Relaxed structures: TaSn3S2Se6

One point defect at a time was put into TaSn3S2Se6: Se vacancy (site 1 of 6); Se-on-Sn antisite (site 3 of 3); Ta vacancy. The perfect cell has 48 atoms. Its lattice was held, and the atoms relaxed.

TaSn3S2Se6 (P3m1), relaxed in rVV10:
{"group": "P3m1", "cell": {"a": 3.788, "c": 24.398}, "sites": [["S", "1b", "1/3", "2/3", 0.1848], ["S", "1b", "1/3", "2/3", 0.6909], ["Se", "1b", "1/3", "2/3", 0.4363], ["Se", "1b", "1/3", "2/3", 0.9308], ["Se", "1c", "2/3", "1/3", 0.0664], ["Se", "1c", "2/3", "1/3", 0.3134], ["Se", "1c", "2/3", "1/3", 0.5719], ["Se", "1c", "2/3", "1/3", 0.8105], ["Sn", "1a", 0, 0, 0.2459], ["Sn", "1a", 0, 0, 0.5042], ["Sn", "1a", 0, 0, 0.9989], ["Ta", "1a", 0, 0, 0.7459]]}

A neutral Se vacancy (site 1 of 6) in TaSn3S2Se6 (P3m1), 48-atom cell, relaxed in r2SCAN+D3(BJ):
{"group": "P3m1", "cell": {"a": 7.413, "c": 24.666}, "sites": [["S", "1b", "1/3", "2/3", 0.3254], ["S", "1b", "1/3", "2/3", 0.8129], ["S", "3d", 0.3218, 0.1609, 0.299], ["S", "3d", 0.3335, 0.1667, 0.8128], ["Se", "1a", 0, 0, 0.4303], ["Se", "1a", 0, 0, 0.6889], ["Se", "1a", 0, 0, 0.9355], ["Se", "1b", "1/3", "2/3", 0.0663], ["Se", "1b", "1/3", "2/3", 0.5612], ["Se", "3d", 0.0002, 0.5001, 0.6888], ["Se", "3d", 0.3307, 0.1653, 0.5621], ["Se", "3d", 0.3315, 0.1657, 0.0666], ["Se", "3d", 0.5006, 0.0012, 0.936], ["Se", "3d", 0.5019, 0.0039, 0.1888], ["Se", "3d", 0.5021, 0.0042, 0.4315], ["Sn", "1c", "2/3", "1/3", 0.0017], ["Sn", "1c", "2/3", "1/3", 0.4981], ["Sn", "1c", "2/3", "1/3", 0.7537], ["Sn", "3d", 0.1665, 0.3331, 0.4959], ["Sn", "3d", 0.1666, 0.3331, 0.0009], ["Sn", "3d", 0.1667, 0.3333, 0.7539], ["Ta", "1c", "2/3", "1/3", 0.2596], ["Ta", "3d", 0.2044, 0.4087, 0.2562]]}

A neutral Se vacancy (site 1 of 6) in TaSn3S2Se6 (P3m1), 48-atom cell, relaxed in rVV10:
{"group": "P3m1", "cell": {"a": 7.576, "c": 24.398}, "sites": [["S", "1b", "1/3", "2/3", 0.3264], ["S", "1b", "1/3", "2/3", 0.8157], ["S", "3d", 0.3193, 0.1597, 0.2976], ["S", "3d", 0.3336, 0.1668, 0.8155], ["Se", "1a", 0, 0, 0.4277], ["Se", "1a", 0, 0, 0.6872], ["Se", "1a", 0, 0, 0.9325], ["Se", "1b", "1/3", "2/3", 0.068], ["Se", "1b", "1/3", "2/3", 0.5637], ["Se", "3d", 0.0005, 0.5002, 0.6869], ["Se", "3d", 0.329, 0.1645, 0.5651], ["Se", "3d", 0.3291, 0.1646, 0.0689], ["Se", "3d", 0.5011, 0.0022, 0.9334], ["Se", "3d", 0.5011, 0.0022, 0.1873], ["Se", "3d", 0.5034, 0.0069, 0.4296], ["Sn", "1c", "2/3", "1/3", 0.0021], ["Sn", "1c", "2/3", "1/3", 0.4999], ["Sn", "1c", "2/3", "1/3", 0.7542], ["Sn", "3d", 0.1665, 0.333, 0.0002], ["Sn", "3d", 0.1665, 0.3331, 0.4959], ["Sn", "3d", 0.1667, 0.3333, 0.7546], ["Ta", "1c", "2/3", "1/3", 0.2601], ["Ta", "3d", 0.2039, 0.4077, 0.256]]}

A neutral Se-on-Sn antisite (site 3 of 3) in TaSn3S2Se6 (P3m1), 48-atom cell, relaxed in r2SCAN+D3(BJ):
{"group": "P3m1", "cell": {"a": 7.413, "c": 24.666}, "sites": [["S", "1c", "2/3", "1/3", 0.3087], ["S", "1c", "2/3", "1/3", 0.8119], ["S", "3d", 0.1665, 0.3329, 0.8123], ["S", "3d", 0.1667, 0.3333, 0.3087], ["Se", "1a", 0, 0, 0.7485], ["Se", "1b", "1/3", "2/3", 0.1911], ["Se", "1b", "1/3", "2/3", 0.4301], ["Se", "1b", "1/3", "2/3", 0.6886], ["Se", "1b", "1/3", "2/3", 0.9363], ["Se", "1c", "2/3", "1/3", 0.0671], ["Se", "1c", "2/3", "1/3", 0.5612], ["Se", "3d", 0.1666, 0.3333, 0.5608], ["Se", "3d", 0.1667, 0.3333, 0.0671], ["Se", "3d", 0.33, 0.165, 0.6885], ["Se", "3d", 0.3333, 0.1667, 0.9364], ["Se", "3d", 0.3333, 0.1667, 0.1911], ["Se", "3d", 0.3337, 0.1668, 0.4302], ["Sn", "1a", 0, 0, 0.0016], ["Sn", "1a", 0, 0, 0.4954], ["Sn", "3d", 0.0004, 0.5002, 0.4955], ["Sn", "3d", 0.0046, 0.5023, 0.7553], ["Sn", "3d", 0.5, 0, 0.0016], ["Ta", "1a", 0, 0, 0.2542], ["Ta", "3d", 0.5, 0, 0.2542]]}

A neutral Se-on-Sn antisite (site 3 of 3) in TaSn3S2Se6 (P3m1), 48-atom cell, relaxed in rVV10:
{"group": "P3m1", "cell": {"a": 7.576, "c": 24.398}, "sites": [["S", "1c", "2/3", "1/3", 0.3094], ["S", "1c", "2/3", "1/3", 0.8146], ["S", "3d", 0.1662, 0.3325, 0.8149], ["S", "3d", 0.1666, 0.3333, 0.309], ["Se", "1a", 0, 0, 0.748], ["Se", "1b", "1/3", "2/3", 0.1897], ["Se", "1b", "1/3", "2/3", 0.4286], ["Se", "1b", "1/3", "2/3", 0.6868], ["Se", "1b", "1/3", "2/3", 0.9328], ["Se", "1c", "2/3", "1/3", 0.0686], ["Se", "1c", "2/3", "1/3", 0.565], ["Se", "3d", 0.1666, 0.3332, 0.5644], ["Se", "3d", 0.1667, 0.3333, 0.0686], ["Se", "3d", 0.3303, 0.1652, 0.6863], ["Se", "3d", 0.3332, 0.1666, 0.933], ["Se", "3d", 0.3334, 0.1667, 0.1894], ["Se", "3d", 0.3339, 0.1669, 0.4289], ["Sn", "1a", 0, 0, 0.0005], ["Sn", "1a", 0, 0, 0.4964], ["Sn", "3d", 0, 0.5, 0.0005], ["Sn", "3d", 0.0006, 0.5003, 0.4966], ["Sn", "3d", 0.0049, 0.5025, 0.756], ["Ta", "1a", 0, 0, 0.2543], ["Ta", "3d", 0.5004, 0.0009, 0.2541]]}

A neutral Ta vacancy in TaSn3S2Se6 (P3m1), 48-atom cell, relaxed in r2SCAN+D3(BJ):
47
Lattice="7.4131 0 0 -3.7066 6.42 0 0 0 24.6657" pbc="T T T"
Sn 3.689 0.005 0.069
Sn 7.397 0.004 0.061
Sn 1.836 3.215 0.067
Sn 5.541 3.214 0.068
Se -0.018 2.141 1.678
Se 3.684 2.145 1.692
Se -1.873 5.356 1.676
Se 1.84 5.356 1.68
Se 5.457 1.109 4.749
Se 3.685 4.181 4.741
Se -0.022 4.287 4.673
Se 1.895 1.138 4.773
Ta 1.981 3.172 6.178
Ta 0.174 6.344 6.307
Ta -1.707 3.229 6.415
S -1.77 5.316 7.453
S 3.725 2.135 7.599
S 0.017 2.272 7.557
S 1.751 5.271 7.571
Se 1.844 1.073 10.581
Se 5.555 1.075 10.587
Se -0.013 4.291 10.583
Se 3.702 4.29 10.583
Sn 3.698 0.006 12.195
Sn 7.406 0.007 12.197
Sn 1.844 3.218 12.186
Sn 5.553 3.218 12.196
Se -0.005 2.147 13.807
Se 3.696 2.148 13.803
Se -1.863 5.358 13.811
Se 1.846 5.355 13.807
Se 1.848 1.074 16.981
Se 5.554 1.074 16.98
Se -0.005 4.283 16.981
Se 3.701 4.283 16.981
Sn 3.701 0.003 18.586
Sn 7.408 0.003 18.586
Sn 1.848 3.213 18.586
Sn 5.554 3.213 18.586
S -0.006 2.143 20.041
S 3.701 2.143 20.041
S -1.859 5.354 20.041
S 1.847 5.354 20.041
Se 1.839 1.075 23.119
Se 5.542 1.075 23.121
Se -0.017 4.285 23.123
Se 3.69 4.283 23.119

A neutral Ta vacancy in TaSn3S2Se6 (P3m1), 48-atom cell, relaxed in rVV10:
47
Lattice="7.5761 0 0 -3.788 6.5611 0 0 0 24.3976" pbc="T T T"
Sn 3.776 0 0.078
Sn 7.566 0 0.051
Sn 1.88 3.281 0.076
Sn 5.666 3.279 0.08
Se -0.012 2.176 1.725
Se -1.917 5.473 1.722
Se 1.893 5.471 1.727
Se 3.77 2.184 1.767
Se 5.573 1.118 4.645
Se 3.729 4.298 4.621
Se -0.046 4.388 4.564
Se 1.865 1.159 4.677
Ta 2.038 3.221 6.048
Ta 0.197 6.478 6.217
Ta -1.749 3.319 6.351
S -1.82 5.44 7.363
S 3.793 2.184 7.499
S -0.016 2.352 7.494
S 1.771 5.388 7.493
Se 1.886 1.095 10.409
Se 5.684 1.099 10.42
Se -0.012 4.39 10.409
Se 3.79 4.39 10.412
Sn -0.003 0.008 12.073
Sn 3.784 0.007 12.066
Sn -1.896 3.29 12.068
Sn 1.889 3.29 12.05
Se 0.002 2.198 13.724
Se 3.78 2.197 13.718
Se -1.898 5.477 13.731
Se 1.89 5.47 13.725
Se 1.894 1.098 16.753
Se 5.683 1.097 16.751
Se 0 4.377 16.753
Se 3.788 4.377 16.753
Sn 0 0.003 18.4
Sn 3.788 0.003 18.399
Sn -1.894 3.284 18.4
Sn 1.894 3.284 18.401
S -0.001 2.189 19.891
S 3.788 2.189 19.89
S -1.895 5.471 19.89
S 1.894 5.471 19.891
Se 1.892 1.098 22.809
Se 5.667 1.096 22.812
Se -0.013 4.374 22.821
Se 3.778 4.367 22.81
